Relaxed structures: LaCrFeP2

In LaCrFeP2, one Fe atom in 5 was replaced by Co, Ni or Cu. All runs used one cell of 25 atoms, in which the atoms and the lattice relaxed.

LaCrFeP2 (I-4m2), spin-polarized, relaxed in r2SCAN:
{"group": "I-4m2", "cell": {"a": 3.751, "c": 12.029}, "sites": [["Cr", "2c", 0, 0.5, 0.25], ["Fe", "2d", 0, 0.5, 0.75], ["La", "2a", 0, 0, 0], ["P", "4e", 0, 0, 0.3603]]}

LaCrFeP2 (I-4m2), spin-polarized, relaxed in HSE06:
{"group": "I-4m2", "cell": {"a": 3.755, "c": 12.104}, "sites": [["Cr", "2c", 0, 0.5, 0.25], ["Fe", "2d", 0, 0.5, 0.75], ["La", "2a", 0, 0, 0], ["P", "4e", 0, 0, 0.3649]]}

Co substituting for Fe in LaCrFeP2 (I-4m2), 1 in 5, spin-polarized, relaxed in r2SCAN (doubtful):
{"group": "I-4", "cell": {"a": 8.421, "c": 11.95}, "sites": [["Co", "2c", 0, 0.5, 0.25], ["Cr", "2d", 0, 0.5, 0.75], ["Cr", "8g", 0.1013, 0.8047, 0.2493], ["Fe", "8g", 0.0989, 0.7985, 0.7505], ["La", "2a", 0, 0, 0], ["La", "8g", 0.1003, 0.3003, 0.4992], ["P", "4e", 0, 0, 0.3619], ["P", "8g", 0.0991, 0.3033, 0.1444], ["P", "8g", 0.0993, 0.3018, 0.8625]]}

Co substituting for Fe in LaCrFeP2 (I-4m2), 1 in 5, spin-polarized, relaxed in PBEsol:
{"group": "I-4", "cell": {"a": 8.429, "c": 11.274}, "sites": [["Co", "2a", 0, 0, 0], ["Cr", "2b", 0, 0, 0.5], ["Cr", "8g", 0.1007, 0.6991, 0.0003], ["Fe", "8g", 0.0988, 0.6998, 0.5001], ["La", "2d", 0, 0.5, 0.75], ["La", "8g", 0.1003, 0.1998, 0.2492], ["P", "4f", 0, 0.5, 0.1094], ["P", "8g", 0.0996, 0.2002, 0.8926], ["P", "8g", 0.1004, 0.1993, 0.6091]]}

Ni substituting for Fe in LaCrFeP2 (I-4m2), 1 in 5, spin-polarized, relaxed in r2SCAN:
{"group": "I-4", "cell": {"a": 8.404, "c": 11.986}, "sites": [["Cr", "2d", 0, 0.5, 0.75], ["Cr", "8g", 0.1008, 0.8021, 0.25], ["Fe", "8g", 0.0977, 0.7995, 0.7507], ["La", "2a", 0, 0, 0], ["La", "8g", 0.1, 0.2997, 0.4996], ["Ni", "2c", 0, 0.5, 0.25], ["P", "4e", 0, 0, 0.3612], ["P", "8g", 0.1003, 0.2994, 0.142], ["P", "8g", 0.1006, 0.3014, 0.8614]]}

Ni substituting for Fe in LaCrFeP2 (I-4m2), 1 in 5, spin-polarized, relaxed in PBEsol:
{"group": "I-4", "cell": {"a": 8.429, "c": 11.287}, "sites": [["Cr", "2b", 0, 0, 0.5], ["Cr", "8g", 0.1, 0.7013, 0.0007], ["Fe", "8g", 0.0981, 0.6995, 0.5002], ["La", "2d", 0, 0.5, 0.75], ["La", "8g", 0.1001, 0.2003, 0.25], ["Ni", "2a", 0, 0, 0], ["P", "4f", 0, 0.5, 0.1084], ["P", "8g", 0.1009, 0.2036, 0.8905], ["P", "8g", 0.1018, 0.2, 0.6078]]}

Cu substituting for Fe in LaCrFeP2 (I-4m2), 1 in 5, spin-polarized, relaxed in r2SCAN:
{"group": "I-4", "cell": {"a": 8.453, "c": 11.951}, "sites": [["Cr", "2b", 0, 0, 0.5], ["Cr", "8g", 0.101, 0.6958, 0.9999], ["Cu", "2a", 0, 0, 0], ["Fe", "8g", 0.0986, 0.7017, 0.4998], ["La", "2d", 0, 0.5, 0.75], ["La", "8g", 0.0995, 0.2006, 0.2502], ["P", "4f", 0, 0.5, 0.1116], ["P", "8g", 0.0991, 0.1981, 0.6112], ["P", "8g", 0.1026, 0.2048, 0.8896]]}

Cu substituting for Fe in LaCrFeP2 (I-4m2), 1 in 5, spin-polarized, relaxed in PBEsol:
{"group": "I-4", "cell": {"a": 8.434, "c": 11.319}, "sites": [["Cr", "2b", 0, 0, 0.5], ["Cr", "8g", 0.0988, 0.7042, 0.0011], ["Cu", "2a", 0, 0, 0], ["Fe", "8g", 0.0975, 0.6994, 0.5], ["La", "2d", 0, 0.5, 0.75], ["La", "8g", 0.0995, 0.2013, 0.2518], ["P", "4f", 0, 0.5, 0.1069], ["P", "8g", 0.1033, 0.2011, 0.6059], ["P", "8g", 0.1036, 0.2093, 0.8869]]}

Cu substituting for Fe in LaCrFeP2 (I-4m2), 1 in 5, spin-polarized, relaxed in HSE06 (doubtful):
{"group": "I-4", "cell": {"a": 8.75, "c": 11.722}, "sites": [["Cr", "2b", 0, 0, 0.5], ["Cr", "8g", 0.1041, 0.6966, 0.0007], ["Cu", "2a", 0, 0, 0], ["Fe", "8g", 0.0955, 0.706, 0.5001], ["La", "2d", 0, 0.5, 0.75], ["La", "8g", 0.0985, 0.1982, 0.2478], ["P", "4f", 0, 0.5, 0.1226], ["P", "8g", 0.0984, 0.1933, 0.6212], ["P", "8g", 0.0992, 0.2041, 0.8831]]}
